Relaxed structures: Ta3NbO10

Biaxial strain was applied to Ta3NbO10 in the (001) plane. Positive strain is tensile. Indices refer to the conventional cell of the ordered crystal (Pm). The atoms and the rest of the lattice relaxed, so that the only stress is the imposed one.

Ta3NbO10 (Pm), -1% biaxial strain in the (001) plane, relaxed in PBEsol (Quantum ESPRESSO):
{"group": "Pm", "cell": {"a": 3.84, "b": 3.801, "c": 13.083, "beta": 90.15}, "sites": [["Nb", "1a", 0.9661, 0, 0.8557], ["O", "1a", 0.002, 0, 0.6858], ["O", "1a", 0.0027, 0, 0.3138], ["O", "1a", 0.4927, 0, 0.8493], ["O", "1a", 0.5014, 0, 0.1471], ["O", "1a", 0.9993, 0, 0.9998], ["O", "1b", 0.0012, 0.5, 0.8143], ["O", "1b", 0.0016, 0.5, 0.1861], ["O", "1b", 0.0046, 0.5, 0.5004], ["O", "1b", 0.503, 0.5, 0.3499], ["O", "1b", 0.5075, 0.5, 0.6489], ["Ta", "1a", 0.0015, 0, 0.1462], ["Ta", "1b", 0.0031, 0.5, 0.3558], ["Ta", "1b", 0.0133, 0.5, 0.6468]]}

Ta3NbO10 (Pm), +1% biaxial strain in the (001) plane, relaxed in PBEsol (Quantum ESPRESSO):
{"group": "Pm", "cell": {"a": 3.918, "b": 3.878, "c": 12.872, "beta": 90.05}, "sites": [["Nb", "1a", 0.945, 0, 0.8531], ["O", "1a", 0.006, 0, 0.3154], ["O", "1a", 0.0063, 0, 0.684], ["O", "1a", 0.4873, 0, 0.8495], ["O", "1a", 0.4891, 0, 0.149], ["O", "1a", 0.9932, 0, 0.9994], ["O", "1b", 0.0099, 0.5, 0.5003], ["O", "1b", 0.5134, 0.5, 0.3497], ["O", "1b", 0.5152, 0.5, 0.6505], ["O", "1b", 0.9954, 0.5, 0.8156], ["O", "1b", 0.9964, 0.5, 0.1841], ["Ta", "1a", 0.9643, 0, 0.1476], ["Ta", "1b", 0.0376, 0.5, 0.3534], ["Ta", "1b", 0.0408, 0.5, 0.6485]]}

Ta3NbO10 (Pm), +2% biaxial strain in the (001) plane, relaxed in PBEsol (Quantum ESPRESSO):
{"group": "Pm", "cell": {"a": 3.957, "b": 3.916, "c": 12.767, "beta": 90.02}, "sites": [["Nb", "1a", 0.9377, 0, 0.8521], ["O", "1a", 0.0084, 0, 0.3161], ["O", "1a", 0.009, 0, 0.6832], ["O", "1a", 0.4865, 0, 0.1497], ["O", "1a", 0.4867, 0, 0.8492], ["O", "1a", 0.9916, 0, 0.9994], ["O", "1b", 0.0109, 0.5, 0.5002], ["O", "1b", 0.5152, 0.5, 0.3491], ["O", "1b", 0.5166, 0.5, 0.6512], ["O", "1b", 0.9924, 0.5, 0.8162], ["O", "1b", 0.9931, 0.5, 0.1833], ["Ta", "1a", 0.9526, 0, 0.1486], ["Ta", "1b", 0.0487, 0.5, 0.3523], ["Ta", "1b", 0.0506, 0.5, 0.6494]]}

Ta3NbO10 (Pm), +2% biaxial strain in the (001) plane, other dimensions held, relaxed in PBEsol (Quantum ESPRESSO):
{"group": "Pm", "cell": {"a": 3.957, "b": 3.916, "c": 12.982, "beta": 90.11}, "sites": [["Nb", "1a", 0.9447, 0, 0.8533], ["O", "1a", 0.006, 0, 0.3149], ["O", "1a", 0.0066, 0, 0.6841], ["O", "1a", 0.4911, 0, 0.1487], ["O", "1a", 0.4925, 0, 0.8501], ["O", "1a", 0.9926, 0, 0.9996], ["O", "1b", 0.0096, 0.5, 0.5001], ["O", "1b", 0.5103, 0.5, 0.3502], ["O", "1b", 0.5117, 0.5, 0.6501], ["O", "1b", 0.9951, 0.5, 0.1845], ["O", "1b", 0.9952, 0.5, 0.8148], ["Ta", "1a", 0.9594, 0, 0.1478], ["Ta", "1b", 0.0416, 0.5, 0.3534], ["Ta", "1b", 0.0436, 0.5, 0.6484]]}
